Relaxed structures: Au7ZnIn2Sb2

In Au7ZnIn2Sb2, one Au atom in 14 (6-fold site) was replaced by Ni, Cu or Pt. All runs used one cell of 24 atoms, in which the atoms and the lattice relaxed.

Au7ZnIn2Sb2 (Fmmm), relaxed in r2SCAN:
{"group": "Fmmm", "cell": {"a": 5.654, "b": 5.655, "c": 32.951}, "sites": [["Au", "4a", 0, 0, 0], ["Au", "8i", 0, 0, 0.2057], ["Au", "16j", 0.25, 0.25, 0.0642], ["In", "8i", 0, 0, 0.1243], ["Sb", "8i", 0, 0, 0.2893], ["Zn", "4b", 0, 0, 0.5]]}

Au7ZnIn2Sb2 (started in Fmmm), relaxed in PBEsol (doubtful: it relaxed to a cell whose proportions differ from the given one's by over 8%):
{"group": "I4/mmm", "cell": {"a": 3.959, "c": 32.839}, "sites": [["Au", "2a", 0, 0, 0], ["Au", "4e", 0, 0, 0.2055], ["Au", "8g", 0, 0.5, 0.0637], ["In", "4e", 0, 0, 0.1243], ["Sb", "4e", 0, 0, 0.2891], ["Zn", "2b", 0, 0, 0.5]]}

Au7ZnIn2Sb2 (Fmmm), relaxed in r2SCAN+rVV10:
{"group": "Fmmm", "cell": {"a": 5.62, "b": 5.622, "c": 32.727}, "sites": [["Au", "4a", 0, 0, 0], ["Au", "8i", 0, 0, 0.2061], ["Au", "16j", 0.25, 0.25, 0.0642], ["In", "8i", 0, 0, 0.1246], ["Sb", "8i", 0, 0, 0.29], ["Zn", "4b", 0, 0, 0.5]]}

Ni substituting for Au (6-fold site) in Au7ZnIn2Sb2 (Fmmm), 1 in 14, relaxed in r2SCAN:
24
Lattice="-3.9507 3.9507 0 -3.9515 -3.9515 0 1.9758 1.9758 16.5415" pbc="T T T"
Zn -1.976 -1.976 0.029
Au -3.951 0 0.026
Au 0 0 0.022
Zn -1.975 1.975 0.029
Au -3.951 -1.987 2.182
Au -5.938 -0.001 2.182
Au -1.965 0 2.182
Au -3.951 1.986 2.182
In -3.951 0 4.148
In 0 0 4.279
Au -3.951 0 6.804
Ni 0 0 6.791
Sb -1.976 -1.976 6.938
Sb -1.975 1.975 6.938
Sb 0 0 9.279
Sb -3.951 0 9.546
Au -1.976 -1.976 9.717
Au -1.975 1.975 9.717
In -1.976 -1.976 12.393
In -1.975 1.975 12.394
Au -1.975 0 14.409
Au -3.951 1.975 14.409
Au 0 1.975 14.409
Au -1.975 3.951 14.409

Ni substituting for Au (6-fold site) in Au7ZnIn2Sb2 (Fmmm), 1 in 14, relaxed in PBEsol (doubtful: it relaxed to a cell whose proportions differ from the given one's by over 8%):
24
Lattice="-3.9146 3.9146 0 -3.9152 -3.9152 0 1.9576 1.9576 16.4655" pbc="T T T"
Zn -1.958 -1.958 0.031
Au -3.915 0 0.028
Au 0 0 0.024
Zn -1.957 1.957 0.032
Au -3.915 -1.968 2.157
Au -5.882 0 2.157
Au -1.948 0 2.157
Au -3.915 1.967 2.157
In -3.915 0 4.129
In 0 0 4.253
Ni 0 0 6.745
Au -3.915 0 6.772
Sb -1.958 -1.958 6.905
Sb -1.957 1.957 6.902
Sb 0 0 9.219
Sb -3.915 0 9.503
Au -1.958 -1.958 9.679
Au -1.957 1.957 9.678
In -1.958 -1.958 12.34
In -1.957 1.957 12.341
Au -1.957 0 14.361
Au -3.914 1.957 14.361
Au 0 1.957 14.361
Au -1.957 3.914 14.361

Ni substituting for Au (6-fold site) in Au7ZnIn2Sb2 (Fmmm), 1 in 14, relaxed in r2SCAN+rVV10:
24
Lattice="-3.9296 3.9296 0 -3.9297 -3.9297 0 1.9649 1.9649 16.4144" pbc="T T T"
Zn -1.965 -1.965 0.03
Au -3.93 0 0.025
Au 0 0 0.022
Zn -1.965 1.965 0.03
Au -3.93 -1.974 2.168
Au -5.904 0 2.168
Au -1.955 0 2.168
Au -3.93 1.974 2.168
In -3.93 0 4.133
In 0 0 4.249
Ni 0 0 6.74
Au -3.93 0 6.78
Sb -1.965 -1.965 6.857
Sb -1.965 1.965 6.856
Sb 0 0 9.223
Sb -3.93 0 9.516
Au -1.965 -1.965 9.626
Au -1.965 1.965 9.627
In -1.965 -1.965 12.286
In -1.965 1.965 12.287
Au -1.965 0 14.296
Au -3.929 1.965 14.296
Au 0 1.965 14.296
Au -1.965 3.929 14.296

Cu substituting for Au (6-fold site) in Au7ZnIn2Sb2 (Fmmm), 1 in 14, relaxed in r2SCAN:
24
Lattice="-3.9734 3.9734 0 -3.9726 -3.9726 0 1.9863 1.9863 16.4654" pbc="T T T"
Zn -1.986 -1.986 0.017
Au -3.973 0 0.018
Au 0 0 0.014
Zn -1.987 1.987 0.02
Au -3.973 -1.993 2.152
Au -5.967 0.001 2.152
Au -1.979 0 2.152
Au -3.974 1.994 2.152
In -3.973 0 4.124
In 0 0 4.2
Cu 0 0 6.75
Au -3.973 0 6.796
Sb -1.986 -1.986 6.908
Sb -1.987 1.987 6.906
Sb 0 0 9.321
Sb -3.973 0 9.541
Au -1.986 -1.986 9.675
Au -1.987 1.987 9.673
In -1.986 -1.986 12.349
In -1.987 1.987 12.348
Au -1.987 0.001 14.347
Au -3.973 1.987 14.347
Au -0.001 1.987 14.347
Au -1.987 3.973 14.347

Cu substituting for Au (6-fold site) in Au7ZnIn2Sb2 (Fmmm), 1 in 14, relaxed in PBEsol (doubtful: it relaxed to a cell whose proportions differ from the given one's by over 8%):
24
Lattice="-3.9348 3.9348 0 -3.9341 -3.9341 0 1.967 1.967 16.4095" pbc="T T T"
Zn -1.967 -1.967 0.019
Au -3.934 0 0.019
Au 0 0 0.015
Zn -1.967 1.967 0.021
Au -3.934 -1.973 2.131
Au -5.908 0.001 2.131
Au -1.961 0 2.131
Au -3.935 1.974 2.131
In -3.934 0 4.111
In 0 0 4.186
Cu 0 0 6.718
Au -3.934 0 6.766
Sb -1.967 -1.967 6.89
Sb -1.967 1.967 6.887
Sb 0 0 9.277
Sb -3.934 0 9.497
Au -1.967 -1.967 9.649
Au -1.967 1.967 9.647
In -1.967 -1.967 12.308
In -1.967 1.967 12.306
Au -1.967 0.001 14.314
Au -3.934 1.967 14.314
Au -0.001 1.967 14.314
Au -1.967 3.934 14.314

Cu substituting for Au (6-fold site) in Au7ZnIn2Sb2 (Fmmm), 1 in 14, relaxed in r2SCAN+rVV10:
24
Lattice="-3.9514 3.9514 0 -3.9512 -3.9512 0 1.9756 1.9756 16.3321" pbc="T T T"
Zn -1.976 -1.976 0.019
Au -3.951 0 0.019
Au 0 0 0.014
Zn -1.976 1.976 0.02
Au -3.951 -1.982 2.139
Au -5.933 0 2.139
Au -1.969 0 2.139
Au -3.952 1.982 2.139
In -3.951 0 4.107
In 0 0 4.174
Cu 0 0 6.704
Sb -1.976 -1.976 6.818
Au -3.951 0 6.767
Sb -1.976 1.976 6.816
Sb 0 0 9.265
Sb -3.951 0 9.504
Au -1.976 -1.976 9.578
Au -1.976 1.976 9.577
In -1.976 -1.976 12.237
In -1.976 1.976 12.236
Au -1.976 0 14.228
Au -3.951 1.976 14.228
Au 0 1.976 14.228
Au -1.976 3.951 14.228

Pt substituting for Au (6-fold site) in Au7ZnIn2Sb2 (Fmmm), 1 in 14, relaxed in r2SCAN:
24
Lattice="-3.9657 3.9657 0 -3.9665 -3.9665 0 1.9832 1.9832 16.6237" pbc="T T T"
Zn -1.983 -1.983 0.008
Au -3.966 0 0.01
Au 0 0 0.009
Zn -1.983 1.983 0.007
Au -3.966 -1.989 2.155
Au -5.954 -0.001 2.155
Au -1.978 0 2.155
Au -3.966 1.988 2.155
In -3.966 0 4.134
In 0 0 4.194
Au -3.966 0 6.794
Pt 0 0 6.827
Sb -1.983 -1.983 7.039
Sb -1.983 1.983 7.04
Sb -3.966 0 9.541
Sb 0 0 9.5
Au -1.983 -1.983 9.801
Au -1.983 1.983 9.802
In -1.983 -1.983 12.481
In -1.983 1.983 12.483
Au -1.983 0 14.487
Au -3.966 1.983 14.487
Au 0 1.983 14.487
Au -1.983 3.966 14.487

Pt substituting for Au (6-fold site) in Au7ZnIn2Sb2 (Fmmm), 1 in 14, relaxed in PBEsol (doubtful: it relaxed to a cell whose proportions differ from the given one's by over 8%):
24
Lattice="-3.9301 3.9301 0 -3.9307 -3.9307 0 1.9654 1.9654 16.5674" pbc="T T T"
Zn -1.965 -1.965 0.01
Au -3.93 0 0.009
Au 0 0 0.008
Zn -1.965 1.965 0.008
Au -3.931 -1.97 2.127
Au -5.9 0 2.127
Au -1.96 0 2.127
Au -3.93 1.97 2.127
In -3.93 0 4.111
In 0 0 4.171
Au -3.93 0 6.754
Pt 0 0 6.793
Sb -1.965 -1.965 7.03
Sb -1.965 1.965 7.03
Sb -3.93 0 9.492
Sb 0 0 9.462
Au -1.965 -1.965 9.783
Au -1.965 1.965 9.783
In -1.965 -1.965 12.446
In -1.965 1.965 12.447
Au -1.965 0 14.457
Au -3.93 1.965 14.457
Au 0 1.965 14.457
Au -1.965 3.93 14.457

Pt substituting for Au (6-fold site) in Au7ZnIn2Sb2 (Fmmm), 1 in 14, relaxed in r2SCAN+rVV10:
24
Lattice="-3.9441 3.9441 0 -3.9455 -3.9455 0 1.9727 1.9727 16.5068" pbc="T T T"
Zn -1.973 -1.973 0.009
Au -3.945 -0.001 0.009
Au 0 0 0.008
Zn -1.972 1.972 0.007
Au -3.945 -1.978 2.14
Au -5.922 -0.001 2.14
Au -1.968 0 2.14
Au -3.944 1.976 2.14
In -3.945 -0.001 4.116
In 0 0 4.169
Au -3.945 -0.001 6.764
Pt 0 0 6.787
Sb -1.973 -1.973 6.968
Sb -1.972 1.972 6.969
Sb -3.945 -0.001 9.501
Sb 0 0 9.456
Au -1.973 -1.973 9.72
Au -1.972 1.972 9.721
In -1.973 -1.973 12.384
In -1.972 1.972 12.386
Au -1.972 0 14.384
Au -3.944 1.972 14.384
Au 0 1.972 14.384
Au -1.972 3.944 14.384
